Relaxed structures: AgCu2Sn

One point defect at a time was put into AgCu2Sn: Ag vacancy; Sn vacancy. The perfect cell has 32 atoms. Its lattice was held, and the atoms relaxed.

AgCu2Sn (P21/m), relaxed in r2SCAN:
{"group": "P2_1/m", "cell": {"a": 4.89, "b": 4.41, "c": 5.82, "beta": 91.51}, "sites": [["Ag", "2e", 0.1815, 0.25, 0.0027], ["Cu", "2e", 0.1431, 0.25, 0.5064], ["Cu", "2e", 0.3053, 0.75, 0.7395], ["Sn", "2e", 0.3438, 0.75, 0.2815]]}

A neutral Ag vacancy in AgCu2Sn (P21/m), 32-atom cell, relaxed in r2SCAN:
31
Lattice="4.8159 4.41 -5.7523 4.8159 -4.41 -5.7523 -4.9623 -4.41 -5.8872" pbc="T T T"
Cu 5.388 -3.298 -14.522
Sn 1.492 -5.513 -13.204
Cu 3.197 -3.303 -13.168
Ag 0.683 -7.808 -11.628
Ag 5.622 -3.288 -11.579
Ag 0.683 -3.217 -11.628
Ag 3.835 -1.103 -11.605
Cu 1.329 -5.513 -10.101
Cu 1.383 -1.102 -10.064
Cu 6.198 -1.102 -10.003
Sn 8.007 0.954 -9.999
Sn 3.082 -3.309 -9.946
Sn 3.082 1.104 -9.946
Cu 0.572 -3.317 -8.77
Cu -0.848 -5.513 -8.716
Cu 5.501 -3.309 -8.674
Cu -0.797 -1.103 -8.655
Cu 5.501 1.104 -8.674
Cu 4.061 -1.103 -8.611
Sn -3.328 -5.513 -7.501
Sn 1.682 -5.513 -7.42
Cu -1.619 -3.312 -7.415
Sn 1.6 -1.102 -7.404
Cu 3.326 -3.333 -7.255
Cu 3.326 1.128 -7.255
Ag 0.806 -3.327 -5.827
Ag -0.958 -1.102 -5.814
Ag 3.944 -1.102 -5.713
Cu 1.533 -1.103 -4.273
Sn 3.191 1.251 -4.247
Cu -0.706 -1.103 -2.915

A neutral Ag vacancy in AgCu2Sn (P21/m), 32-atom cell, relaxed in LDA:
31
Lattice="4.7491 4.3464 -5.5459 4.7491 -4.3464 -5.5459 -4.9318 -4.3464 -5.7081" pbc="T T T"
Cu 5.273 -3.247 -14.017
Sn 1.451 -5.433 -12.763
Cu 3.134 -3.256 -12.686
Ag 0.641 -7.668 -11.249
Ag 0.641 -3.198 -11.249
Ag 5.515 -3.25 -11.19
Ag 3.772 -1.087 -11.2
Cu 1.268 -5.433 -9.774
Cu 1.293 -1.087 -9.78
Cu 6.082 -1.087 -9.695
Sn 7.887 0.92 -9.66
Sn 3.001 -3.257 -9.612
Sn 3.001 1.084 -9.612
Cu 0.524 -3.273 -8.471
Cu -0.864 -5.433 -8.418
Cu 5.414 -3.265 -8.38
Cu -0.802 -1.087 -8.358
Cu 5.414 1.091 -8.38
Cu 4.007 -1.087 -8.313
Sn -3.311 -5.433 -7.241
Sn 1.584 -1.087 -7.156
Sn 1.674 -5.433 -7.142
Cu -1.615 -3.263 -7.14
Cu 3.294 -3.285 -6.973
Cu 3.294 1.112 -6.973
Ag 0.766 -3.27 -5.644
Ag -0.962 -1.087 -5.609
Ag 3.882 -1.087 -5.489
Cu 1.478 -1.087 -4.157
Sn 3.138 1.253 -4.114
Cu -0.695 -1.087 -2.817
